Relaxed structures: BaLa2Co

Films of BaLa2Co with (11-20) faces were cut to different thicknesses. Each has the bulk's composition, and bare surfaces. Indices refer to the conventional cell of the ordered crystal (R-3m). The in-plane lattice was held at the bulk's, and all atoms relaxed.

BaLa2Co (R-3m), relaxed in r2SCAN (VASP):
{"group": "R-3m", "cell": {"a": 4.132, "c": 30.484}, "sites": [["Ba", "3a", 0, 0, 0], ["Co", "3b", 0, 0, 0.5], ["La", "6c", 0, 0, 0.2136]]}

The (11-20) surface of BaLa2Co (R-3m), 4.0 Å film, relaxed in r2SCAN (VASP):
8
Lattice="10.4372 0.0112 0 -1.6438 6.9668 0 0 0 15.0148" pbc="T T F"
Ba -0.822 3.483 6.1
La 3.312 1.261 6.676
La 5.482 5.717 6.676
Co 4.397 3.489 7.369
Co 5.219 0.006 7.646
La 6.304 2.234 8.339
La 2.49 4.744 8.339
Ba 0 0 8.915

The (11-20) surface of BaLa2Co (R-3m), 4.0 Å film, relaxed in PBEsol (VASP):
8
Lattice="10.1274 -0.002 0 -1.6037 6.7964 0 0 0 15.0148" pbc="T T F"
Ba -0.802 3.398 6.114
La 3.153 1.229 6.67
La 5.371 5.566 6.67
Co 4.262 3.397 7.364
Co 5.064 -0.001 7.651
La 6.173 2.168 8.345
La 2.351 4.627 8.345
Ba 0 0 8.901

The (11-20) surface of BaLa2Co (R-3m), 6.0 Å film, relaxed in r2SCAN (VASP):
12
Lattice="10.4372 0.0112 0 -1.6438 6.9668 0 0 0 17.0296" pbc="T T F"
Ba -0.822 3.483 5.824
La 3.603 1.483 6.528
La 5.19 5.495 6.528
Co 5.219 0.006 7.411
Ba 0 0 8.515
La 6.583 2.356 8.515
Co 4.397 3.489 8.515
La 2.211 4.621 8.515
Co 5.219 0.006 9.618
La 3.603 1.483 10.502
La 5.19 5.495 10.502
Ba -0.822 3.483 11.205

The (11-20) surface of BaLa2Co (R-3m), 6.0 Å film, relaxed in PBEsol (VASP):
12
Lattice="10.1274 -0.002 0 -1.6037 6.7964 0 0 0 17.0296" pbc="T T F"
Ba -0.802 3.398 5.869
La 3.428 1.496 6.59
La 5.096 5.298 6.59
Co 5.064 -0.001 7.41
Ba 0 0 8.515
La 6.486 2.206 8.515
Co 4.262 3.397 8.515
La 2.037 4.589 8.515
Co 5.064 -0.001 9.62
La 3.428 1.496 10.44
La 5.096 5.298 10.44
Ba -0.802 3.398 11.161

The (11-20) surface of BaLa2Co (R-3m), 8.1 Å film, relaxed in r2SCAN (VASP):
16
Lattice="10.4372 0.0112 0 -1.6438 6.9668 0 0 0 19.0444" pbc="T T F"
Ba -0.822 3.483 5.851
La 3.405 1.836 6.647
La 5.388 5.142 6.647
Co 5.219 0.006 6.716
Co 4.397 3.489 8.354
Ba 0 0 8.519
La 6.43 1.515 8.469
La 2.363 5.463 8.469
Ba -0.822 3.483 10.525
La 3.185 1.979 10.576
La 5.608 4.998 10.576
Co 5.219 0.006 10.69
Co 4.397 3.489 12.328
La 6.21 1.658 12.398
La 2.583 5.32 12.398
Ba 0 0 13.194

The (11-20) surface of BaLa2Co (R-3m), 8.1 Å film, relaxed in PBEsol (VASP):
16
Lattice="10.1274 -0.002 0 -1.6037 6.7964 0 0 0 19.0444" pbc="T T F"
Ba -0.802 3.398 6.018
Co 5.064 -0.001 6.722
La 3.248 1.796 6.694
La 5.276 4.998 6.694
Co 4.262 3.397 8.429
La 6.275 1.456 8.498
La 2.249 5.339 8.498
Ba 0 0 8.556
La 3.051 1.941 10.547
Ba -0.802 3.398 10.488
La 5.473 4.854 10.547
Co 5.064 -0.001 10.616
Co 4.262 3.397 12.322
La 6.078 1.6 12.35
La 2.446 5.194 12.35
Ba 0 0 13.027
